Orthorhombic TaWMo4RhIr from first principles

TaWMo4RhIr was modelled from W2Mo4RuIr (Pmmm; itself made from Mo6RuIr by substitution) by replacing 50% of the W by Ta in an ordered pattern, then replacing Ru by Rh.

How was it computed?
Structure relaxed by r2SCAN in our DFT code. Relaxed separately: the hybrid HSE06 (our DFT code) and the machine-learned potential MACE-MPA-0.

Computing times, on virtual CPUs of a shared AMD EPYC server
Method | k-points | One run
r2SCAN (our DFT code) | 8×8×8 | 3 min on 1 CPU
r2SCAN (VASP) | 8×8×8 | not given
r2SCAN (our DFT code, second run) | 8×8×8 | 2.3 min on 1 CPU
HSE06 (our DFT code) | 7×7×7 | 2.9 min on 8 CPUs
MACE-MPA-0 | n/a | under 1 s on 1 CPU
One run is the wall time to compute the 8-atom cell from scratch, at fixed geometry with those k-points, plus any analysis of its bands, orbitals and charges, which differs between methods.

HSE06 tends to make a metal's bands too wide and its moments too large, so a GGA is often nearer to measurement. The density of states is a broadened average over interpolated bands, and can be 20% or more from the value at the Fermi level itself.

Where are the atoms?
The crystal is orthorhombic (Pmm2). Its primitive cell in extended XYZ format, in Å:
8
Lattice="5.048 0 0 0 4.9717 0 0 0 4.9707" pbc="T T T"
Mo 0.048 2.486 3.722
Mo 2.472 1.239 0
Mo 0.048 2.486 1.248
Mo 2.472 3.733 0
Rh 4.983 0 0
Ta 3.791 0 2.485
W 1.27 0 2.485
Ir 2.583 2.486 2.485

What is known of its stability?
At 0 K, MACE-MPA-0 finds no imaginary vibration in a supercell of 64 atoms.

What does the calculation predict?
Method | Formation energy (eV/atom) | Volume per atom (Å³) | Bulk modulus (GPa) | Density of states at E_F (states/eV per atom)
r2SCAN | −0.099 | 15.59 | n/a | 1.07
HSE06 | −0.091 | 15.40 | n/a | 0.77
MACE-MPA-0 | −0.112 | 15.63 | 285 | n/a

It has no band gap in r2SCAN. It has none in HSE06 either.